Relaxed structures: CuH3NCl

In CuH3NCl, one Cl atom in 8 was replaced by O, S or Br. All runs used one cell of 48 atoms, in which the atoms and the lattice relaxed.

CuH3NCl (I213), relaxed in r2SCAN:
{"group": "I2_13", "cell": {"a": 8.362}, "sites": [["Cl", "8a", 0.2333, 0.2333, 0.2333], ["Cu", "8a", 0.1217, 0.3783, 0.6217], ["H", "24c", 0.0576, 0.4136, 0.0756], ["N", "8a", 0.0086, 0.0086, 0.0086]]}

CuH3NCl (I213), relaxed in PBEsol:
{"group": "I2_13", "cell": {"a": 8.249}, "sites": [["Cl", "8a", 0.2311, 0.2311, 0.2311], ["Cu", "8a", 0.1228, 0.3772, 0.6228], ["H", "24c", 0.0602, 0.4121, 0.077], ["N", "8a", 0.0082, 0.0082, 0.0082]]}

CuH3NCl (I213), relaxed in r2SCAN+D3(BJ)-ATM:
{"group": "I2_13", "cell": {"a": 8.286}, "sites": [["Cl", "8a", 0.232, 0.232, 0.232], ["Cu", "8a", 0.1219, 0.3781, 0.6219], ["H", "24c", 0.0576, 0.4119, 0.0765], ["N", "8a", 0.0093, 0.0093, 0.0093]]}

CuH3NCl (I213), relaxed in HSE06:
{"group": "I2_13", "cell": {"a": 8.572}, "sites": [["Cl", "8a", 0.2379, 0.2379, 0.2379], ["Cu", "8a", 0.1196, 0.3804, 0.6196], ["H", "24c", 0.0559, 0.4169, 0.0752], ["N", "8a", 0.0087, 0.0087, 0.0087]]}

O substituting for Cl in CuH3NCl (I213), 1 in 8, relaxed in r2SCAN:
{"group": "R3", "cell": {"a": 11.669, "c": 14.031}, "sites": [["Cl", "3a", 0, 0, 0.7312], ["Cl", "9b", 0.0024, 0.5109, 0.2497], ["Cl", "9b", 0.0026, 0.5198, 0.752], ["Cu", "3a", 0, 0, 0.3576], ["Cu", "3a", 0, 0, 0.8804], ["Cu", "9b", 0.0101, 0.2456, 0.3686], ["Cu", "9b", 0.0186, 0.2874, 0.8737], ["H", "9b", 0.0271, 0.6028, 0.0235], ["H", "9b", 0.0383, 0.9452, 0.5218], ["H", "9b", 0.0437, 0.9504, 0.0424], ["H", "9b", 0.1063, 0.749, 0.8617], ["H", "9b", 0.1498, 0.8032, 0.2573], ["H", "9b", 0.1701, 0.08, 0.1947], ["H", "9b", 0.194, 0.796, 0.7648], ["H", "9b", 0.21, 0.7687, 0.3521], ["N", "3a", 0, 0, 0.0147], ["N", "3a", 0, 0, 0.4942], ["N", "9b", 0.1572, 0.812, 0.3297], ["N", "9b", 0.1966, 0.3974, 0.8372], ["O", "3a", 0, 0, 0.2337]]}

O substituting for Cl in CuH3NCl (I213), 1 in 8, relaxed in PBEsol:
{"group": "R3", "cell": {"a": 11.513, "c": 13.884}, "sites": [["Cl", "3a", 0, 0, 0.7277], ["Cl", "9b", 0.005, 0.5234, 0.7527], ["Cl", "9b", 0.0056, 0.5136, 0.2507], ["Cu", "3a", 0, 0, 0.3573], ["Cu", "3a", 0, 0, 0.8774], ["Cu", "9b", 0.0088, 0.2473, 0.3705], ["Cu", "9b", 0.0171, 0.2891, 0.8735], ["H", "9b", 0.0297, 0.6053, 0.0251], ["H", "9b", 0.0413, 0.9454, 0.522], ["H", "9b", 0.0439, 0.9479, 0.0399], ["H", "9b", 0.1066, 0.7487, 0.8628], ["H", "9b", 0.1501, 0.8045, 0.2564], ["H", "9b", 0.1634, 0.0757, 0.1953], ["H", "9b", 0.1955, 0.7969, 0.7633], ["H", "9b", 0.2108, 0.7665, 0.3532], ["N", "3a", 0, 0, 0.0118], ["N", "3a", 0, 0, 0.4939], ["N", "9b", 0.1575, 0.8123, 0.3306], ["N", "9b", 0.1963, 0.3997, 0.8374], ["O", "3a", 0, 0, 0.2314]]}

O substituting for Cl in CuH3NCl (I213), 1 in 8, relaxed in r2SCAN+D3(BJ)-ATM:
{"group": "R3", "cell": {"a": 11.57, "c": 13.888}, "sites": [["Cl", "3a", 0, 0, 0.7306], ["Cl", "9b", 0.0017, 0.5132, 0.2498], ["Cl", "9b", 0.0034, 0.5208, 0.7523], ["Cu", "3a", 0, 0, 0.3581], ["Cu", "3a", 0, 0, 0.8813], ["Cu", "9b", 0.0103, 0.2456, 0.3685], ["Cu", "9b", 0.0178, 0.2849, 0.8732], ["H", "9b", 0.0269, 0.6041, 0.023], ["H", "9b", 0.0385, 0.9446, 0.5236], ["H", "9b", 0.0445, 0.9505, 0.0448], ["H", "9b", 0.1036, 0.7484, 0.8617], ["H", "9b", 0.1496, 0.8024, 0.2558], ["H", "9b", 0.1707, 0.0814, 0.1944], ["H", "9b", 0.1916, 0.7954, 0.7636], ["H", "9b", 0.2099, 0.7671, 0.3517], ["N", "3a", 0, 0, 0.0166], ["N", "3a", 0, 0, 0.4957], ["N", "9b", 0.1568, 0.811, 0.329], ["N", "9b", 0.197, 0.3958, 0.8368], ["O", "3a", 0, 0, 0.2329]]}

O substituting for Cl in CuH3NCl (I213), 1 in 8, relaxed in HSE06:
{"group": "R3", "cell": {"a": 11.833, "c": 14.774}, "sites": [["Cl", "3a", 0, 0, 0.2701], ["Cl", "9b", 0.0025, 0.5171, 0.2497], ["Cl", "9b", 0.1685, 0.8309, 0.0875], ["Cu", "3a", 0, 0, 0.1275], ["Cu", "3a", 0, 0, 0.6365], ["Cu", "9b", 0.0624, 0.3695, 0.7924], ["Cu", "9b", 0.1017, 0.4217, 0.2984], ["H", "9b", 0.0156, 0.5316, 0.0715], ["H", "9b", 0.0357, 0.5908, 0.4716], ["H", "9b", 0.0767, 0.1615, 0.7979], ["H", "9b", 0.0825, 0.5446, 0.5599], ["H", "9b", 0.0894, 0.7292, 0.312], ["H", "9b", 0.0921, 0.0499, 0.4802], ["H", "9b", 0.0923, 0.0494, 0.9732], ["H", "9b", 0.1015, 0.8739, 0.3137], ["N", "3a", 0, 0, 0.5063], ["N", "3a", 0, 0, 0.9985], ["N", "9b", 0.0117, 0.5231, 0.003], ["N", "9b", 0.0761, 0.5367, 0.4914], ["O", "3a", 0, 0, 0.7542]]}

S substituting for Cl in CuH3NCl (I213), 1 in 8, spin-polarized, relaxed in r2SCAN:
{"group": "R3", "cell": {"a": 11.605, "c": 15.197}, "sites": [["Cl", "3a", 0, 0, 0.2454], ["Cl", "9b", 0.1679, 0.8297, 0.0664], ["Cl", "9b", 0.1683, 0.337, 0.5858], ["Cu", "3a", 0, 0, 0.1064], ["Cu", "3a", 0, 0, 0.581], ["Cu", "9b", 0.0042, 0.1876, 0.6683], ["Cu", "9b", 0.1046, 0.4119, 0.781], ["H", "9b", 0.0279, 0.5251, 0.085], ["H", "9b", 0.0806, 0.8453, 0.8241], ["H", "9b", 0.0872, 0.7375, 0.3322], ["H", "9b", 0.0883, 0.7083, 0.8205], ["H", "9b", 0.0889, 0.5251, 0.9875], ["H", "9b", 0.0945, 0.046, 0.4318], ["H", "9b", 0.0951, 0.0467, 0.9576], ["H", "9b", 0.1514, 0.8106, 0.9047], ["N", "3a", 0, 0, 0.4564], ["N", "3a", 0, 0, 0.9814], ["N", "9b", 0.0052, 0.5089, 0.0197], ["N", "9b", 0.1402, 0.8064, 0.8379], ["S", "3a", 0, 0, 0.7218]]}

S substituting for Cl in CuH3NCl (I213), 1 in 8, spin-polarized, relaxed in PBEsol:
{"group": "R3", "cell": {"a": 11.491, "c": 14.968}, "sites": [["Cl", "3a", 0, 0, 0.2468], ["Cl", "9b", 0.1608, 0.8241, 0.5893], ["Cl", "9b", 0.168, 0.8272, 0.064], ["Cu", "3a", 0, 0, 0.1066], ["Cu", "3a", 0, 0, 0.5828], ["Cu", "9b", 0.0064, 0.1903, 0.6706], ["Cu", "9b", 0.1057, 0.414, 0.7775], ["H", "9b", 0.0246, 0.5256, 0.0888], ["H", "9b", 0.081, 0.8447, 0.8213], ["H", "9b", 0.0888, 0.7044, 0.8168], ["H", "9b", 0.089, 0.7338, 0.3319], ["H", "9b", 0.0898, 0.5263, 0.9894], ["H", "9b", 0.0969, 0.0471, 0.4323], ["H", "9b", 0.0976, 0.0496, 0.9565], ["H", "9b", 0.1523, 0.8078, 0.9045], ["N", "3a", 0, 0, 0.4574], ["N", "3a", 0, 0, 0.9807], ["N", "9b", 0.003, 0.5081, 0.0215], ["N", "9b", 0.1414, 0.8044, 0.8357], ["S", "3a", 0, 0, 0.725]]}

S substituting for Cl in CuH3NCl (I213), 1 in 8, spin-polarized, relaxed in r2SCAN+D3(BJ)-ATM:
{"group": "R3", "cell": {"a": 11.489, "c": 14.941}, "sites": [["Cl", "3a", 0, 0, 0.246], ["Cl", "9b", 0.1641, 0.3375, 0.5833], ["Cl", "9b", 0.1669, 0.8289, 0.0693], ["Cu", "3a", 0, 0, 0.1049], ["Cu", "3a", 0, 0, 0.5836], ["Cu", "9b", 0.0033, 0.1875, 0.6709], ["Cu", "9b", 0.1037, 0.409, 0.7833], ["H", "9b", 0.0335, 0.5322, 0.0827], ["H", "9b", 0.0758, 0.8449, 0.8253], ["H", "9b", 0.0846, 0.7352, 0.3283], ["H", "9b", 0.0847, 0.7071, 0.8235], ["H", "9b", 0.0913, 0.5285, 0.9828], ["H", "9b", 0.0955, 0.0456, 0.4323], ["H", "9b", 0.096, 0.0447, 0.9538], ["H", "9b", 0.1477, 0.8123, 0.9084], ["N", "3a", 0, 0, 0.4572], ["N", "3a", 0, 0, 0.978], ["N", "9b", 0.0034, 0.5302, 0.5071], ["N", "9b", 0.0078, 0.5126, 0.0168], ["S", "3a", 0, 0, 0.7272]]}

S substituting for Cl in CuH3NCl (I213), 1 in 8, spin-polarized, relaxed in HSE06:
{"group": "R3", "cell": {"a": 11.967, "c": 15.681}, "sites": [["Cl", "3a", 0, 0, 0.2413], ["Cl", "9b", 0.1616, 0.825, 0.5906], ["Cl", "9b", 0.1676, 0.828, 0.0686], ["Cu", "3a", 0, 0, 0.1063], ["Cu", "3a", 0, 0, 0.5684], ["Cu", "9b", 0.0038, 0.1875, 0.6597], ["Cu", "9b", 0.0989, 0.4157, 0.7868], ["H", "9b", 0.012, 0.5146, 0.0855], ["H", "9b", 0.0804, 0.5226, 0.9935], ["H", "9b", 0.0894, 0.5724, 0.4917], ["H", "9b", 0.0916, 0.0459, 0.4237], ["H", "9b", 0.0921, 0.0465, 0.9617], ["H", "9b", 0.0942, 0.7367, 0.335], ["H", "9b", 0.1015, 0.7179, 0.8208], ["H", "9b", 0.1581, 0.8131, 0.9041], ["N", "3a", 0, 0, 0.4473], ["N", "3a", 0, 0, 0.9845], ["N", "9b", 0.151, 0.8121, 0.8393], ["N", "9b", 0.1632, 0.8259, 0.3548], ["S", "3a", 0, 0, 0.7048]]}

Br substituting for Cl in CuH3NCl (I213), 1 in 8, relaxed in r2SCAN:
{"group": "R3", "cell": {"a": 11.831, "c": 14.694}, "sites": [["Br", "3a", 0, 0, 0.7662], ["Cl", "3a", 0, 0, 0.2656], ["Cl", "9b", 0.1551, 0.8109, 0.577], ["Cl", "9b", 0.1557, 0.8109, 0.0767], ["Cu", "3a", 0, 0, 0.1225], ["Cu", "3a", 0, 0, 0.6145], ["Cu", "9b", 0.0874, 0.4169, 0.2919], ["Cu", "9b", 0.0881, 0.4188, 0.7936], ["H", "9b", 0.0008, 0.5135, 0.0718], ["H", "9b", 0.0924, 0.0527, 0.9682], ["H", "9b", 0.0925, 0.0514, 0.4604], ["H", "9b", 0.095, 0.558, 0.4877], ["H", "9b", 0.101, 0.5587, 0.9846], ["H", "9b", 0.1033, 0.7347, 0.3109], ["H", "9b", 0.1057, 0.7306, 0.8128], ["H", "9b", 0.1555, 0.8158, 0.9075], ["N", "3a", 0, 0, 0.486], ["N", "3a", 0, 0, 0.994], ["N", "9b", 0.0046, 0.5104, 0.0024], ["N", "9b", 0.1581, 0.8232, 0.8382]]}

Br substituting for Cl in CuH3NCl (I213), 1 in 8, relaxed in PBEsol:
{"group": "R3", "cell": {"a": 11.674, "c": 14.477}, "sites": [["Br", "3a", 0, 0, 0.7685], ["Cl", "3a", 0, 0, 0.2676], ["Cl", "9b", 0.1539, 0.8083, 0.5767], ["Cl", "9b", 0.1546, 0.8083, 0.076], ["Cu", "3a", 0, 0, 0.1232], ["Cu", "3a", 0, 0, 0.6153], ["Cu", "9b", 0.0873, 0.418, 0.2921], ["Cu", "9b", 0.0875, 0.4192, 0.7932], ["H", "9b", 0.0008, 0.5135, 0.0739], ["H", "9b", 0.0951, 0.0532, 0.9675], ["H", "9b", 0.0952, 0.0523, 0.4598], ["H", "9b", 0.0976, 0.5592, 0.4863], ["H", "9b", 0.1025, 0.7317, 0.3105], ["H", "9b", 0.1029, 0.5596, 0.9836], ["H", "9b", 0.1048, 0.728, 0.8123], ["H", "9b", 0.1556, 0.8167, 0.9094], ["N", "3a", 0, 0, 0.486], ["N", "3a", 0, 0, 0.9937], ["N", "9b", 0.0042, 0.5103, 0.0026], ["N", "9b", 0.1581, 0.8234, 0.838]]}

Br substituting for Cl in CuH3NCl (I213), 1 in 8, relaxed in r2SCAN+D3(BJ)-ATM:
{"group": "R3", "cell": {"a": 11.724, "c": 14.56}, "sites": [["Br", "3a", 0, 0, 0.7669], ["Cl", "3a", 0, 0, 0.2663], ["Cl", "9b", 0.1546, 0.8098, 0.5768], ["Cl", "9b", 0.1555, 0.81, 0.0761], ["Cu", "3a", 0, 0, 0.1221], ["Cu", "3a", 0, 0, 0.6141], ["Cu", "9b", 0.0872, 0.4165, 0.2922], ["Cu", "9b", 0.0882, 0.4184, 0.7935], ["H", "9b", 0.0021, 0.515, 0.073], ["H", "9b", 0.0932, 0.0528, 0.9668], ["H", "9b", 0.0933, 0.0514, 0.4589], ["H", "9b", 0.0964, 0.5604, 0.4877], ["H", "9b", 0.1015, 0.7333, 0.3115], ["H", "9b", 0.1028, 0.5607, 0.9847], ["H", "9b", 0.1038, 0.7286, 0.8131], ["H", "9b", 0.154, 0.8151, 0.9085], ["N", "3a", 0, 0, 0.4848], ["N", "3a", 0, 0, 0.9927], ["N", "9b", 0.0057, 0.5119, 0.003], ["N", "9b", 0.1565, 0.8221, 0.8385]]}

Br substituting for Cl in CuH3NCl (I213), 1 in 8, relaxed in HSE06:
{"group": "R3", "cell": {"a": 12.146, "c": 15.033}, "sites": [["Br", "3a", 0, 0, 0.7622], ["Cl", "3a", 0, 0, 0.2614], ["Cl", "9b", 0.1582, 0.8169, 0.5792], ["Cl", "9b", 0.1588, 0.8168, 0.0785], ["Cu", "3a", 0, 0, 0.1206], ["Cu", "3a", 0, 0, 0.6129], ["Cu", "9b", 0.088, 0.4153, 0.2935], ["Cu", "9b", 0.0885, 0.4164, 0.794], ["H", "9b", 0.0022, 0.5138, 0.0702], ["H", "9b", 0.0899, 0.0497, 0.9687], ["H", "9b", 0.09, 0.0485, 0.461], ["H", "9b", 0.0927, 0.5573, 0.4866], ["H", "9b", 0.0976, 0.5576, 0.9841], ["H", "9b", 0.1059, 0.7369, 0.3122], ["H", "9b", 0.1079, 0.7335, 0.8138], ["H", "9b", 0.1554, 0.8181, 0.9054], ["N", "3a", 0, 0, 0.4861], ["N", "3a", 0, 0, 0.9938], ["N", "9b", 0.0044, 0.5102, 0.0026], ["N", "9b", 0.1581, 0.824, 0.8377]]}
